Relaxed structures: CsGeI3

The crystal structure of CsGeI3 was changed from P4/mbm to Pm-3m or Pnma. The composition was held, and the atoms and the lattice relaxed within each structure's symmetry.

CsGeI3 (P4/mbm), unstable to distortion according to a learned potential, relaxed in LDA (CP2K) (doubtful: differences from other cells or methods may come from unequal k-meshes, smearings or other settings):
{"group": "P4/mbm", "cell": {"a": 8.123, "c": 5.905}, "sites": [["Cs", "2d", 0, 0.5, 0], ["Ge", "2b", 0, 0, 0.5], ["I", "2a", 0, 0, 0], ["I", "4h", 0.2109, 0.2891, 0.5]]}

CsGeI3 (Pm-3m), unstable to distortion according to a learned potential, relaxed in LDA (CP2K) (doubtful: differences from other cells or methods may come from unequal k-meshes, smearings or other settings):
{"group": "Pm-3m", "cell": {"a": 5.814}, "sites": [["Cs", "1b", 0.5, 0.5, 0.5], ["Ge", "1a", 0, 0, 0], ["I", "3d", 0, 0, 0.5]]}

CsGeI3 (Pnma), relaxed in r2SCAN (VASP):
{"group": "Pnma", "cell": {"a": 10.627, "b": 4.517, "c": 17.564}, "sites": [["Cs", "4c", 0.0751, 0.25, 0.3317], ["Ge", "4c", 0.1555, 0.75, 0.0627], ["I", "4c", 0.0225, 0.75, 0.8912], ["I", "4c", 0.1765, 0.75, 0.5026], ["I", "4c", 0.219, 0.25, 0.7042]]}

CsGeI3 (Pnma), relaxed in PBEsol (VASP):
{"group": "Pnma", "cell": {"a": 10.351, "b": 4.435, "c": 17.252}, "sites": [["Cs", "4c", 0.0739, 0.25, 0.3297], ["Ge", "4c", 0.1554, 0.75, 0.0588], ["I", "4c", 0.0263, 0.75, 0.8937], ["I", "4c", 0.1726, 0.75, 0.5019], ["I", "4c", 0.2183, 0.25, 0.7053]]}

CsGeI3 (Pnma), relaxed in LDA (CP2K):
{"group": "Pnma", "cell": {"a": 10.104, "b": 4.411, "c": 16.978}, "sites": [["Cs", "4c", 0.0792, 0.25, 0.3298], ["Ge", "4c", 0.1561, 0.75, 0.06], ["I", "4c", 0.0294, 0.75, 0.8911], ["I", "4c", 0.1681, 0.75, 0.5024], ["I", "4c", 0.2121, 0.25, 0.7073]]}
